Relaxed structures: LaScO3

The amount of P in LaScO3 was varied, by putting it in place of one O atom (5-fold site) in cells of 40 and 20 atoms. In each cell the atoms and the lattice relaxed.

P substituting for O (5-fold site) in LaScO3 (Pnma), 4.17% P, spin-polarized, relaxed in HSE06:
40
Lattice="-5.9731 0.0054 5.8194 5.8319 0.0056 5.6749 0.0706 8.0705 -5.7392" pbc="T T T"
La -0.191 6.087 -2.718
O 1.223 4.433 -1.722
O 1.211 7.731 -1.701
O -1.632 4.522 -1.207
O -1.728 7.644 -1.176
O 4.163 7.666 -1.239
O -0.19 2.012 -0.536
La 2.655 6.048 -0.127
Sc 0.027 4.029 -0.006
La -3.124 6.133 0.04
Sc 5.88 8.044 -0.045
O 0.182 6.08 0.531
O 1.874 3.65 1.005
O -1.265 0.469 1.675
O -1.28 3.651 1.672
O 3.295 6.05 2.144
O -2.842 6.075 2.416
Sc 3.136 4.016 2.67
La 0.165 2.003 2.821
La -0.479 6.259 2.815
Sc 2.94 8.025 2.795
Sc 2.858 0.078 2.868
Sc -3.001 4.027 2.942
O 2.665 2.062 3.431
O -3.152 1.985 3.46
P 1.179 4.442 4.008
O 1.137 7.693 4.023
O -1.925 4.413 4.724
O -0.347 2.007 5.181
Sc -0.058 0.056 5.738
La -2.775 1.993 5.784
La 3.138 2.077 5.807
Sc -0.208 4.057 5.952
O 0.099 6.064 6.438
O 1.657 0.427 6.901
O -4.24 0.414 6.968
O 1.613 3.537 6.997
O -1.297 0.328 7.476
O -1.23 3.396 7.524
La 0.262 1.946 8.631

P substituting for O (5-fold site) in LaScO3 (Pnma), 4.17% P, spin-polarized, relaxed in PBEsol:
40
Lattice="-5.9332 0.0006 5.7948 5.7965 0.0083 5.6543 0.0735 8.0241 -5.7179" pbc="T T T"
La -0.177 6.057 -2.71
O 1.216 4.403 -1.716
O 1.209 7.69 -1.688
O -1.621 4.509 -1.21
O -1.708 7.591 -1.176
O 4.139 7.632 -1.232
O -0.19 2.003 -0.533
La 2.636 6.023 -0.136
Sc 0.028 4.008 -0.002
La -3.102 6.092 0.04
Sc 5.85 8.003 -0.045
O 0.182 6.044 0.536
O 1.871 3.648 0.99
O -1.256 0.462 1.664
O -1.269 3.645 1.667
O 3.289 6.018 2.121
O -2.841 6.043 2.414
Sc 3.119 4.007 2.646
La 0.154 1.988 2.82
La -0.472 6.198 2.82
Sc 2.928 7.973 2.784
Sc 2.843 0.083 2.856
Sc -2.977 4.002 2.929
O -3.109 1.969 3.442
O 2.637 2.066 3.42
P 1.185 4.397 4.001
O 1.14 7.648 4.007
O -1.892 4.402 4.688
O -0.353 1.992 5.157
Sc -0.061 0.051 5.725
La -2.756 1.973 5.763
La 3.115 2.066 5.78
Sc -0.202 4.027 5.928
O 0.12 6.025 6.404
O -4.214 0.415 6.941
O 1.651 0.428 6.873
O 1.599 3.504 6.977
O -1.29 0.32 7.45
O -1.225 3.337 7.485
La 0.27 1.927 8.601

P substituting for O (5-fold site) in LaScO3 (Pnma), 4.17% P, spin-polarized, relaxed in r2SCAN:
40
Lattice="-5.975 0.0041 5.836 5.8353 0.0035 5.6925 0.0694 8.0854 -5.7586" pbc="T T T"
La -0.179 6.095 -2.736
O 1.221 4.422 -1.731
O 1.212 7.752 -1.704
O -1.635 4.52 -1.211
O -1.726 7.658 -1.184
O 4.166 7.694 -1.244
O -0.179 2.016 -0.526
La 2.663 6.065 -0.128
Sc 0.027 4.037 -0.005
La -3.117 6.136 0.044
Sc 5.885 8.056 -0.047
O 0.173 6.089 0.523
O 1.874 3.663 1.007
O -1.267 0.461 1.677
O -1.279 3.676 1.678
O 3.296 6.06 2.152
O -2.864 6.086 2.438
Sc 3.136 4.024 2.675
La 0.153 2.003 2.831
La -0.477 6.262 2.823
Sc 2.941 8.033 2.804
Sc 2.859 0.079 2.876
Sc -3.001 4.033 2.949
O 2.677 2.067 3.432
O -3.134 1.988 3.456
P 1.18 4.447 4.02
O 1.143 7.714 4.037
O -1.92 4.42 4.731
O -0.344 2.009 5.205
Sc -0.06 0.054 5.756
La -2.787 1.991 5.798
La 3.136 2.073 5.818
Sc -0.208 4.057 5.965
O 0.089 6.071 6.445
O 1.656 0.418 6.924
O -4.248 0.409 6.993
O 1.616 3.548 7.011
O -1.305 0.322 7.494
O -1.228 3.401 7.547
La 0.258 1.948 8.663

P substituting for O (5-fold site) in LaScO3 (Pnma), 8.33% P, spin-polarized, relaxed in HSE06:
20
Lattice="-0.1807 0.0286 5.7999 5.9638 -0.0123 -0.1843 -0.0174 8.2084 0.0408" pbc="T T T"
Sc 5.943 0.012 -0.156
Sc 5.842 4.118 0.048
O 0.067 6.188 0.678
O 1.847 3.714 1.01
O 1.742 0.384 1.098
O 4.7 0.354 1.585
O 4.736 3.502 1.63
O 3.206 6.157 2.203
Sc 3.101 4.05 2.683
Sc 2.87 0.035 2.775
La 5.481 6.459 2.759
La 0.199 1.943 2.97
O 2.728 2.016 3.314
P 1.069 4.474 4.01
O 1.049 7.947 4.086
O 4.039 7.784 4.48
O 3.913 4.471 4.641
O 5.483 2.02 5.125
La 3.051 2.122 5.699
La 2.57 6.274 5.702

P substituting for O (5-fold site) in LaScO3 (Pnma), 8.33% P, spin-polarized, relaxed in PBEsol:
20
Lattice="-0.1722 0.0385 5.7612 5.9434 -0.0162 -0.175 -0.0223 8.1376 0.0547" pbc="T T T"
Sc 5.92 0.001 -0.126
Sc 5.825 4.092 0.062
O 0.076 6.137 0.705
O 1.854 3.708 0.985
O 1.75 0.398 1.076
O 4.683 0.347 1.583
O 4.715 3.456 1.62
O 3.165 6.113 2.209
Sc 3.093 4.02 2.67
Sc 2.851 0.028 2.761
La 5.431 6.359 2.81
La 0.185 1.922 2.965
O 2.724 2.007 3.296
P 1.087 4.422 3.999
O 1.046 7.862 4.078
O 4.028 7.73 4.475
O 3.961 4.498 4.569
O 5.465 2.017 5.097
La 3.054 2.097 5.669
La 2.545 6.231 5.677

P substituting for O (5-fold site) in LaScO3 (Pnma), 8.33% P, spin-polarized, relaxed in r2SCAN:
20
Lattice="-0.1758 0.0295 5.8097 5.9772 -0.0153 -0.1792 -0.0214 8.2098 0.0419" pbc="T T T"
Sc 5.957 0.006 -0.147
Sc 5.854 4.117 0.047
O 0.057 6.188 0.681
O 1.855 3.72 1.005
O 1.738 0.387 1.109
O 4.699 0.351 1.584
O 4.749 3.511 1.635
O 3.196 6.161 2.219
Sc 3.109 4.049 2.691
Sc 2.873 0.03 2.786
La 5.483 6.435 2.785
La 0.188 1.94 2.97
O 2.753 2.018 3.316
P 1.08 4.468 4.018
O 1.057 7.944 4.104
O 4.051 7.796 4.494
O 3.952 4.491 4.629
O 5.504 2.023 5.148
La 3.062 2.105 5.714
La 2.58 6.273 5.717
